Trigonal AgSn3 from first principles

This crystal was modelled from AgIn3 (P-3m1; itself made from In by substitution) by replacing In by Sn.

Structure relaxed by PBEsol in a DFT program. Relaxed separately: r2SCAN.

Computing times, on virtual CPUs of a shared Intel Xeon (Granite Rapids) server
Method | k-points | One run
PBEsol | 14×14×4 | 56 s on 1 CPU
r2SCAN | 14×14×4 | 65 s on 1 CPU
One run is the wall time to compute the 4-atom cell from scratch, at fixed geometry with those k-points, plus any analysis of its bands, orbitals and charges, which differs between methods.

A machine-learned potential finds that this structure, once disturbed, distorts and gains at least 37 meV per atom. The plasma energy is the unscreened one, from the bands' slopes on the Fermi surface, which was sampled on a fine grid of its own, and not on the k-mesh. It is not the plasmon's energy, which is shifted by transitions between bands. Among metals that have been measured, Drude fits to optical data mostly come within 10% of such values for simple and noble metals. They are up to about 40% lower for transition metals and their compounds, and lower still for strongly correlated ones. The mean over directions is a root mean square. The product ρλ of resistivity and mean free path follows from the Fermi surface alone, which was sampled on a fine grid of its own, and not on the k-mesh. It assumes one mean free path λ for all electrons, and gives neither ρ nor λ by itself. The smaller it is, the less resistivity a thin film's or wire's surfaces add. As a guide to real films it is rough: among metals that have been measured, fits to resistivity against thickness match it for some, and are larger for most, at times tenfold. The mean over directions is a harmonic one, and can be far from the value in any one direction: here the values in the basal plane and along c differ by a factor of up to 1.7.

{"space_group": "P-3m1 (No. 164)", "abc_angstrom": [3.286, 3.286, 10.232], "angles": [90, 90, 120], "sites": [["Ag", "1b", 0, 0, 0.5], ["Sn", "1a", 0, 0, 0], ["Sn", "2d", 0.3333, 0.6667, 0.2761]]}

At 0 K, PBEsol finds almost no stiffness against one strain. In PBEsol it is unstable against its elements.

Formation energy (eV/atom): PBEsol gives 0.048, r2SCAN gives 0.235
Volume per atom (Å³): PBEsol gives 23.91, r2SCAN gives 24.71
Drude plasma energy (mean over directions), in eV: PBEsol gives 8.11
Resistivity times mean free path, ρλ (mean over directions), in 10⁻¹⁶ Ω m²: PBEsol gives 8.85

It has no band gap in PBEsol. The machine-learned potential SevenNet-0 has no result, as it relaxes the crystal to another structure.